Relaxed structures: AuCu

In AuCu, one Au atom in 16 was replaced by Zr, Cd or Pt. All runs used one cell of 32 atoms, in which the atoms and the lattice relaxed.

AuCu (Pm-3m), relaxed in BEEF-vdW (VASP):
{"group": "Pm-3m", "cell": {"a": 3.141}, "sites": [["Au", "1b", 0.5, 0.5, 0.5], ["Cu", "1a", 0, 0, 0]]}

AuCu (Pm-3m), relaxed in r2SCAN+SOC (our DFT code):
{"group": "Pm-3m", "cell": {"a": 3.067}, "sites": [["Au", "1b", 0.5, 0.5, 0.5], ["Cu", "1a", 0, 0, 0]]}

AuCu (Pm-3m), relaxed in HSEsol (our DFT code):
{"group": "Pm-3m", "cell": {"a": 3.054}, "sites": [["Au", "1b", 0.5, 0.5, 0.5], ["Cu", "1a", 0, 0, 0]]}

Zr substituting for Au in AuCu (Pm-3m), 1 in 16, relaxed in r2SCAN (our DFT code):
{"group": "Fm-3m", "cell": {"a": 12.32}, "sites": [["Au", "4a", 0, 0, 0], ["Au", "8c", 0.25, 0.25, 0.25], ["Au", "24d", 0, 0.25, 0.25], ["Au", "24e", 0, 0, 0.2553], ["Cu", "32f", 0.1236, 0.1236, 0.1236], ["Cu", "32f", 0.1282, 0.1282, 0.3718], ["Zr", "4b", 0, 0, 0.5]]}

Zr substituting for Au in AuCu (Pm-3m), 1 in 16, relaxed in PBEsol (our DFT code):
{"group": "Fm-3m", "cell": {"a": 12.228}, "sites": [["Au", "4a", 0, 0, 0], ["Au", "8c", 0.25, 0.25, 0.25], ["Au", "24d", 0, 0.25, 0.25], ["Au", "24e", 0, 0, 0.2544], ["Cu", "32f", 0.1238, 0.1238, 0.1238], ["Cu", "32f", 0.1279, 0.1279, 0.3721], ["Zr", "4b", 0, 0, 0.5]]}

Zr substituting for Au in AuCu (Pm-3m), 1 in 16, relaxed in BEEF-vdW (VASP):
{"group": "Fm-3m", "cell": {"a": 12.585}, "sites": [["Au", "4a", 0, 0, 0], ["Au", "8c", 0.25, 0.25, 0.25], ["Au", "24d", 0, 0.25, 0.25], ["Au", "24e", 0, 0, 0.2562], ["Cu", "32f", 0.1234, 0.1234, 0.1234], ["Cu", "32f", 0.1277, 0.1277, 0.3723], ["Zr", "4b", 0, 0, 0.5]]}

Zr substituting for Au in AuCu (Pm-3m), 1 in 16, relaxed in r2SCAN+SOC (our DFT code):
{"group": "Fm-3m", "cell": {"a": 12.295}, "sites": [["Au", "4a", 0, 0, 0], ["Au", "8c", 0.25, 0.25, 0.25], ["Au", "24d", 0, 0.25, 0.25], ["Au", "24e", 0, 0, 0.2552], ["Cu", "32f", 0.1236, 0.1236, 0.1236], ["Cu", "32f", 0.1283, 0.1283, 0.3717], ["Zr", "4b", 0, 0, 0.5]]}

Zr substituting for Au in AuCu (Pm-3m), 1 in 16, relaxed in HSE06 (our DFT code):
{"group": "Fm-3m", "cell": {"a": 12.394}, "sites": [["Au", "4a", 0, 0, 0], ["Au", "8c", 0.25, 0.25, 0.25], ["Au", "24d", 0, 0.25, 0.25], ["Au", "24e", 0, 0, 0.2557], ["Cu", "32f", 0.1236, 0.1236, 0.1236], ["Cu", "32f", 0.1282, 0.1282, 0.3718], ["Zr", "4b", 0, 0, 0.5]]}

Cd substituting for Au in AuCu (Pm-3m), 1 in 16, relaxed in r2SCAN (our DFT code):
{"group": "Fm-3m", "cell": {"a": 12.306}, "sites": [["Au", "4a", 0, 0, 0], ["Au", "8c", 0.25, 0.25, 0.25], ["Au", "24d", 0, 0.25, 0.25], ["Au", "24e", 0, 0, 0.2518], ["Cd", "4b", 0, 0, 0.5], ["Cu", "32f", 0.1246, 0.1246, 0.1246], ["Cu", "32f", 0.1266, 0.1266, 0.3734]]}

Cd substituting for Au in AuCu (Pm-3m), 1 in 16, relaxed in PBEsol (our DFT code):
{"group": "Fm-3m", "cell": {"a": 12.214}, "sites": [["Au", "4a", 0, 0, 0], ["Au", "8c", 0.25, 0.25, 0.25], ["Au", "24d", 0, 0.25, 0.25], ["Au", "24e", 0, 0, 0.2512], ["Cd", "4b", 0, 0, 0.5], ["Cu", "32f", 0.1248, 0.1248, 0.1248], ["Cu", "32f", 0.1264, 0.1264, 0.3736]]}

Cd substituting for Au in AuCu (Pm-3m), 1 in 16, relaxed in BEEF-vdW (VASP):
{"group": "Fm-3m", "cell": {"a": 12.582}, "sites": [["Au", "4a", 0, 0, 0], ["Au", "8c", 0.25, 0.25, 0.25], ["Au", "24d", 0, 0.25, 0.25], ["Au", "24e", 0, 0, 0.2517], ["Cd", "4b", 0, 0, 0.5], ["Cu", "32f", 0.1246, 0.1246, 0.1246], ["Cu", "32f", 0.1268, 0.1268, 0.3732]]}

Cd substituting for Au in AuCu (Pm-3m), 1 in 16, relaxed in r2SCAN+SOC (our DFT code):
{"group": "Fm-3m", "cell": {"a": 12.282}, "sites": [["Au", "4a", 0, 0, 0], ["Au", "8c", 0.25, 0.25, 0.25], ["Au", "24d", 0, 0.25, 0.25], ["Au", "24e", 0, 0, 0.2517], ["Cd", "4b", 0, 0, 0.5], ["Cu", "32f", 0.1247, 0.1247, 0.1247], ["Cu", "32f", 0.1267, 0.1267, 0.3733]]}

Cd substituting for Au in AuCu (Pm-3m), 1 in 16, relaxed in HSE06 (our DFT code):
{"group": "Fm-3m", "cell": {"a": 12.391}, "sites": [["Au", "4a", 0, 0, 0], ["Au", "8c", 0.25, 0.25, 0.25], ["Au", "24d", 0, 0.25, 0.25], ["Au", "24e", 0, 0, 0.2514], ["Cd", "4b", 0, 0, 0.5], ["Cu", "32f", 0.1248, 0.1248, 0.1248], ["Cu", "32f", 0.1266, 0.1266, 0.3734]]}

Pt substituting for Au in AuCu (Pm-3m), 1 in 16, relaxed in r2SCAN (our DFT code):
{"group": "Fm-3m", "cell": {"a": 12.273}, "sites": [["Au", "4a", 0, 0, 0], ["Au", "8c", 0.25, 0.25, 0.25], ["Au", "24d", 0, 0.25, 0.25], ["Au", "24e", 0, 0, 0.2511], ["Cu", "32f", 0.124, 0.124, 0.376], ["Cu", "32f", 0.1248, 0.1248, 0.1248], ["Pt", "4b", 0, 0, 0.5]]}

Pt substituting for Au in AuCu (Pm-3m), 1 in 16, relaxed in PBEsol (our DFT code):
{"group": "Fm-3m", "cell": {"a": 12.184}, "sites": [["Au", "4a", 0, 0, 0], ["Au", "8c", 0.25, 0.25, 0.25], ["Au", "24d", 0, 0.25, 0.25], ["Au", "24e", 0, 0, 0.2512], ["Cu", "32f", 0.1242, 0.1242, 0.3758], ["Cu", "32f", 0.1248, 0.1248, 0.1248], ["Pt", "4b", 0, 0, 0.5]]}

Pt substituting for Au in AuCu (Pm-3m), 1 in 16, relaxed in BEEF-vdW (VASP):
{"group": "Fm-3m", "cell": {"a": 12.537}, "sites": [["Au", "4a", 0, 0, 0], ["Au", "8c", 0.25, 0.25, 0.25], ["Au", "24d", 0, 0.25, 0.25], ["Au", "24e", 0, 0, 0.251], ["Cu", "32f", 0.1238, 0.1238, 0.3762], ["Cu", "32f", 0.1248, 0.1248, 0.1248], ["Pt", "4b", 0, 0, 0.5]]}

Pt substituting for Au in AuCu (Pm-3m), 1 in 16, relaxed in r2SCAN+SOC (our DFT code):
{"group": "Fm-3m", "cell": {"a": 12.247}, "sites": [["Au", "4a", 0, 0, 0], ["Au", "8c", 0.25, 0.25, 0.25], ["Au", "24d", 0, 0.25, 0.25], ["Au", "24e", 0, 0, 0.2512], ["Cu", "32f", 0.1241, 0.1241, 0.3759], ["Cu", "32f", 0.1248, 0.1248, 0.1248], ["Pt", "4b", 0, 0, 0.5]]}

Pt substituting for Au in AuCu (Pm-3m), 1 in 16, relaxed in HSEsol (our DFT code):
{"group": "Fm-3m", "cell": {"a": 12.196}, "sites": [["Au", "4a", 0, 0, 0], ["Au", "8c", 0.25, 0.25, 0.25], ["Au", "24d", 0, 0.25, 0.25], ["Au", "24e", 0, 0, 0.2512], ["Cu", "32f", 0.1241, 0.1241, 0.3759], ["Cu", "32f", 0.1248, 0.1248, 0.1248], ["Pt", "4b", 0, 0, 0.5]]}

Pt substituting for Au in AuCu (Pm-3m), 1 in 16, relaxed in HSE06 (our DFT code):
{"group": "Fm-3m", "cell": {"a": 12.349}, "sites": [["Au", "4a", 0, 0, 0], ["Au", "8c", 0.25, 0.25, 0.25], ["Au", "24d", 0, 0.25, 0.25], ["Au", "24e", 0, 0, 0.2512], ["Cu", "32f", 0.124, 0.124, 0.376], ["Cu", "32f", 0.1248, 0.1248, 0.1248], ["Pt", "4b", 0, 0, 0.5]]}
